Relaxed structures: CaMgSb

In CaMgSb, every Mg atom was replaced by Al, Sc or Sr. Each began in the structure of CaMgSb, and the atoms and the lattice relaxed within its symmetry.

CaMgSb (I4/mmm), relaxed in LDA (Quantum ESPRESSO):
{"group": "I4/mmm", "cell": {"a": 4.358, "c": 15.78}, "sites": [["Ca", "4e", 0, 0, 0.1684], ["Mg", "4c", 0, 0.5, 0], ["Sb", "4e", 0, 0, 0.367]]}

CaMgSb (I4/mmm), relaxed in MS-PBEl (VASP):
{"group": "I4/mmm", "cell": {"a": 4.499, "c": 16.292}, "sites": [["Ca", "4e", 0, 0, 0.1684], ["Mg", "4c", 0, 0.5, 0], ["Sb", "4e", 0, 0, 0.3691]]}

CaMgSb (I4/mmm), relaxed in optB88-vdW (SIESTA):
{"group": "I4/mmm", "cell": {"a": 4.463, "c": 16.162}, "sites": [["Ca", "4e", 0, 0, 0.1677], ["Mg", "4c", 0, 0.5, 0], ["Sb", "4e", 0, 0, 0.3655]]}

CaAlSb (I4/mmm), relaxed in PBEsol (VASP):
{"group": "I4/mmm", "cell": {"a": 4.402, "c": 15.235}, "sites": [["Al", "4c", 0, 0.5, 0], ["Ca", "4e", 0, 0, 0.1573], ["Sb", "4e", 0, 0, 0.3654]]}

CaAlSb (I4/mmm), relaxed in LDA (Quantum ESPRESSO):
{"group": "I4/mmm", "cell": {"a": 4.344, "c": 15.032}, "sites": [["Al", "4c", 0, 0.5, 0], ["Ca", "4e", 0, 0, 0.1567], ["Sb", "4e", 0, 0, 0.3638]]}

CaAlSb (I4/mmm), relaxed in MS-PBEl (VASP):
{"group": "I4/mmm", "cell": {"a": 4.483, "c": 15.519}, "sites": [["Al", "4c", 0, 0.5, 0], ["Ca", "4e", 0, 0, 0.159], ["Sb", "4e", 0, 0, 0.3687]]}

CaScSb (I4/mmm), relaxed in LDA (Quantum ESPRESSO):
{"group": "I4/mmm", "cell": {"a": 4.393, "c": 15.884}, "sites": [["Ca", "4e", 0, 0, 0.1722], ["Sb", "4e", 0, 0, 0.3715], ["Sc", "4c", 0, 0.5, 0]]}

CaScSb (I4/mmm), relaxed in MS-PBEl (VASP):
{"group": "I4/mmm", "cell": {"a": 4.562, "c": 16.296}, "sites": [["Ca", "4e", 0, 0, 0.1719], ["Sb", "4e", 0, 0, 0.3733], ["Sc", "4c", 0, 0.5, 0]]}

CaSrSb (I4/mmm), relaxed in r2SCAN (VASP):
{"group": "I4/mmm", "cell": {"a": 4.918, "c": 17.232}, "sites": [["Ca", "4e", 0, 0, 0.1792], ["Sb", "4e", 0, 0, 0.3611], ["Sr", "4c", 0, 0.5, 0]]}

CaSrSb (I4/mmm), relaxed in PBEsol (VASP):
{"group": "I4/mmm", "cell": {"a": 4.835, "c": 17.07}, "sites": [["Ca", "4e", 0, 0, 0.1792], ["Sb", "4e", 0, 0, 0.3611], ["Sr", "4c", 0, 0.5, 0]]}

CaSrSb (I4/mmm), relaxed in LDA (Quantum ESPRESSO):
{"group": "I4/mmm", "cell": {"a": 4.74, "c": 16.869}, "sites": [["Ca", "4e", 0, 0, 0.1791], ["Sb", "4e", 0, 0, 0.3608], ["Sr", "4c", 0, 0.5, 0]]}

CaSrSb (I4/mmm), relaxed in MS-PBEl (VASP):
{"group": "I4/mmm", "cell": {"a": 5.001, "c": 17.335}, "sites": [["Ca", "4e", 0, 0, 0.1795], ["Sb", "4e", 0, 0, 0.3618], ["Sr", "4c", 0, 0.5, 0]]}

CaSrSb (I4/mmm), relaxed in HSE06 (VASP):
{"group": "I4/mmm", "cell": {"a": 4.967, "c": 17.133}, "sites": [["Ca", "4e", 0, 0, 0.1789], ["Sb", "4e", 0, 0, 0.3613], ["Sr", "4c", 0, 0.5, 0]]}

CaSrSb (I4/mmm), relaxed in optB88-vdW (SIESTA):
{"group": "I4/mmm", "cell": {"a": 4.848, "c": 17.206}, "sites": [["Ca", "4e", 0, 0, 0.1783], ["Sb", "4e", 0, 0, 0.36], ["Sr", "4c", 0, 0.5, 0]]}

CaAlSb (I4/mmm), held on the lattice of CaMgSb, relaxed in r2SCAN (VASP):
{"group": "I4/mmm", "cell": {"a": 4.462, "c": 16.137}, "sites": [["Al", "4c", 0, 0.5, 0], ["Ca", "4e", 0, 0, 0.1566], ["Sb", "4e", 0, 0, 0.3662]]}

CaAlSb (I4/mmm), held on the lattice of CaMgSb, relaxed in PBEsol (VASP):
{"group": "I4/mmm", "cell": {"a": 4.42, "c": 16.014}, "sites": [["Al", "4c", 0, 0.5, 0], ["Ca", "4e", 0, 0, 0.157], ["Sb", "4e", 0, 0, 0.3666]]}

CaAlSb (I4/mmm), held on the lattice of CaMgSb, relaxed in LDA (Quantum ESPRESSO):
{"group": "I4/mmm", "cell": {"a": 4.358, "c": 15.78}, "sites": [["Al", "4c", 0, 0.5, 0], ["Ca", "4e", 0, 0, 0.1568], ["Sb", "4e", 0, 0, 0.3649]]}

CaAlSb (I4/mmm), held on the lattice of CaMgSb, relaxed in MS-PBEl (VASP):
{"group": "I4/mmm", "cell": {"a": 4.499, "c": 16.29}, "sites": [["Al", "4c", 0, 0.5, 0], ["Ca", "4e", 0, 0, 0.1585], ["Sb", "4e", 0, 0, 0.3696]]}
